Relaxed structures: Ti2Sn

The amount of Pd in Ti2Sn was varied, by putting it in place of one Sn atom in cells of 36, 18 and 12 atoms. In each cell the atoms and the lattice relaxed.

Ti2Sn (P63/mmc), relaxed in HSE12 (our DFT code):
{"group": "P6_3/mmc", "cell": {"a": 4.699, "c": 5.591}, "sites": [["Sn", "2d", "1/3", "2/3", 0.75], ["Ti", "2a", 0, 0, 0], ["Ti", "2c", "1/3", "2/3", 0.25]]}

Pd substituting for Sn in Ti2Sn (P63/mmc), 8.33% Pd, relaxed in r2SCAN (our DFT code):
{"group": "P-62m", "cell": {"a": 8.167, "c": 11.245}, "sites": [["Pd", "1a", 0, 0, 0], ["Sn", "1b", 0, 0, 0.5], ["Sn", "2c", "1/3", "2/3", 0], ["Sn", "2d", "1/3", "2/3", 0.5], ["Sn", "6i", 0, 0.3326, 0.2497], ["Ti", "2e", 0, 0, 0.2399], ["Ti", "3f", 0, 0.312, 0], ["Ti", "3g", 0, 0.3336, 0.5], ["Ti", "4h", "1/3", "2/3", 0.2511], ["Ti", "6i", 0, 0.6669, 0.128], ["Ti", "6i", 0, 0.6689, 0.3756]]}

Pd substituting for Sn in Ti2Sn (P63/mmc), 8.33% Pd, relaxed in PBEsol (our DFT code):
{"group": "P-62m", "cell": {"a": 8.107, "c": 11.121}, "sites": [["Pd", "1a", 0, 0, 0], ["Sn", "1b", 0, 0, 0.5], ["Sn", "2c", "1/3", "2/3", 0], ["Sn", "2d", "1/3", "2/3", 0.5], ["Sn", "6i", 0, 0.3327, 0.2499], ["Ti", "2e", 0, 0, 0.2389], ["Ti", "3f", 0, 0.3128, 0], ["Ti", "3g", 0, 0.3336, 0.5], ["Ti", "4h", "1/3", "2/3", 0.2509], ["Ti", "6i", 0, 0.6676, 0.1276], ["Ti", "6i", 0, 0.6687, 0.375]]}

Pd substituting for Sn in Ti2Sn (P63/mmc), 8.33% Pd, relaxed in HSE12 (our DFT code):
{"group": "P-62m", "cell": {"a": 8.1, "c": 11.264}, "sites": [["Pd", "1a", 0, 0, 0], ["Sn", "1b", 0, 0, 0.5], ["Sn", "2c", "1/3", "2/3", 0], ["Sn", "2d", "1/3", "2/3", 0.5], ["Sn", "6i", 0, 0.333, 0.2491], ["Ti", "2e", 0, 0, 0.2455], ["Ti", "3f", 0, 0.3114, 0], ["Ti", "3g", 0, 0.333, 0.5], ["Ti", "4h", "1/3", "2/3", 0.2505], ["Ti", "6i", 0, 0.6676, 0.1295], ["Ti", "6i", 0, 0.6706, 0.3771]]}

Pd substituting for Sn in Ti2Sn (P63/mmc), 8.33% Pd, relaxed in HSE06 (our DFT code):
{"group": "P-62m", "cell": {"a": 8.121, "c": 11.257}, "sites": [["Pd", "1a", 0, 0, 0], ["Sn", "1b", 0, 0, 0.5], ["Sn", "2c", "1/3", "2/3", 0], ["Sn", "2d", "1/3", "2/3", 0.5], ["Sn", "6i", 0, 0.333, 0.2493], ["Ti", "2e", 0, 0, 0.2441], ["Ti", "3f", 0, 0.3108, 0], ["Ti", "3g", 0, 0.3332, 0.5], ["Ti", "4h", "1/3", "2/3", 0.2509], ["Ti", "6i", 0, 0.6676, 0.1294], ["Ti", "6i", 0, 0.67, 0.3767]]}

Pd substituting for Sn in Ti2Sn (P63/mmc), 16.7% Pd, relaxed in r2SCAN (our DFT code):
{"group": "R32", "cell": {"a": 8.146, "c": 16.848}, "sites": [["Pd", "3b", 0, 0, 0.5], ["Sn", "6c", 0, 0, 0.1703], ["Sn", "9d", 0, 0.3347, 0], ["Ti", "3a", 0, 0, 0], ["Ti", "6c", 0, 0, 0.344], ["Ti", "9e", 0, 0.3105, 0.5], ["Ti", "18f", 0.0004, 0.668, 0.919]]}

Pd substituting for Sn in Ti2Sn (P63/mmc), 16.7% Pd, relaxed in PBEsol (our DFT code):
{"group": "R32", "cell": {"a": 8.085, "c": 16.667}, "sites": [["Pd", "3a", 0, 0, 0], ["Sn", "6c", 0, 0, 0.3295], ["Sn", "9e", 0, 0.3346, 0.5], ["Ti", "3b", 0, 0, 0.5], ["Ti", "6c", 0, 0, 0.1559], ["Ti", "9d", 0, 0.311, 0], ["Ti", "18f", 0.0005, 0.666, 0.2476]]}

Pd substituting for Sn in Ti2Sn (P63/mmc), 16.7% Pd, relaxed in HSE12 (our DFT code):
{"group": "R32", "cell": {"a": 8.081, "c": 16.865}, "sites": [["Pd", "3a", 0, 0, 0], ["Sn", "6c", 0, 0, 0.3311], ["Sn", "9e", 0, 0.3343, 0.5], ["Ti", "3b", 0, 0, 0.5], ["Ti", "6c", 0, 0, 0.1589], ["Ti", "9d", 0, 0.3105, 0], ["Ti", "18f", 0, 0.666, 0.5811]]}

Pd substituting for Sn in Ti2Sn (P63/mmc), 16.7% Pd, relaxed in HSE06 (our DFT code):
{"group": "R32", "cell": {"a": 8.105, "c": 16.846}, "sites": [["Pd", "3b", 0, 0, 0.5], ["Sn", "6c", 0, 0, 0.1695], ["Sn", "9d", 0, 0.3345, 0], ["Ti", "3a", 0, 0, 0], ["Ti", "6c", 0, 0, 0.3422], ["Ti", "9e", 0, 0.31, 0.5], ["Ti", "18f", 0, 0.6664, 0.7475]]}

Pd substituting for Sn in Ti2Sn (P63/mmc), 25% Pd, relaxed in r2SCAN (our DFT code):
12
Lattice="4.7027 0 0 -2.3513 4.0726 0 0 0 11.1176" pbc="T T T"
Ti 0 0 0.014
Sn 2.351 1.358 1.394
Ti 0 2.715 1.536
Ti 0 0 2.752
Ti 2.351 1.358 4.169
Pd 0 2.715 4.169
Ti 0 0 5.586
Ti 0 2.715 6.802
Sn 2.351 1.358 6.944
Ti 0 0 8.324
Ti 2.351 1.358 9.728
Sn 0 2.715 9.728

Pd substituting for Sn in Ti2Sn (P63/mmc), 25% Pd, relaxed in PBEsol (our DFT code):
12
Lattice="4.6658 0 0 -2.3329 4.0407 0 0 0 11.005" pbc="T T T"
Ti 0 0 0.016
Sn 2.333 1.347 1.378
Ti 0 2.694 1.52
Ti 0 0 2.726
Ti 2.333 1.347 4.127
Pd 0 2.694 4.127
Ti 0 0 5.528
Ti 0 2.694 6.734
Sn 2.333 1.347 6.875
Ti 0 0 8.237
Ti 2.333 1.347 9.629
Sn 0 2.694 9.629

Pd substituting for Sn in Ti2Sn (P63/mmc), 25% Pd, relaxed in WC (GPAW):
12
Lattice="4.6663 0 0 -2.3332 4.0412 0 0 0 11.0075" pbc="T T T"
Ti 0 0 0.016
Sn 2.333 1.347 1.379
Ti 0 2.694 1.515
Ti 0 0 2.726
Ti 2.333 1.347 4.128
Pd 0 2.694 4.128
Ti 0 0 5.53
Ti 0 2.694 6.741
Sn 2.333 1.347 6.877
Ti 0 0 8.239
Ti 2.333 1.347 9.632
Sn 0 2.694 9.632

Pd substituting for Sn in Ti2Sn (P63/mmc), 25% Pd, relaxed in HSE12 (our DFT code):
12
Lattice="4.6623 0 0 -2.3312 4.0377 0 0 0 11.1745" pbc="T T T"
Sn 2.331 1.346 1.408
Ti 0 2.692 1.509
Ti 0 0 2.677
Ti 2.331 1.346 4.19
Pd 0 2.692 4.19
Ti 0 0 5.703
Ti 0 2.692 6.872
Sn 2.331 1.346 6.973
Ti 0 0 8.394
Ti 2.331 1.346 9.778
Sn 0 2.692 9.778
Ti 0 0 11.161

Pd substituting for Sn in Ti2Sn (P63/mmc), 25% Pd, relaxed in HSE06 (our DFT code):
12
Lattice="4.6732 0 0 -2.3366 4.0471 0 0 0 11.1684" pbc="T T T"
Sn 2.337 1.349 1.406
Ti 0 2.698 1.509
Ti 0 0 2.684
Ti 2.337 1.349 4.188
Pd 0 2.698 4.188
Ti 0 0 5.692
Ti 0 2.698 6.867
Sn 2.337 1.349 6.97
Ti 0 0 8.386
Ti 2.337 1.349 9.772
Sn 0 2.698 9.772
Ti 0 0 11.158
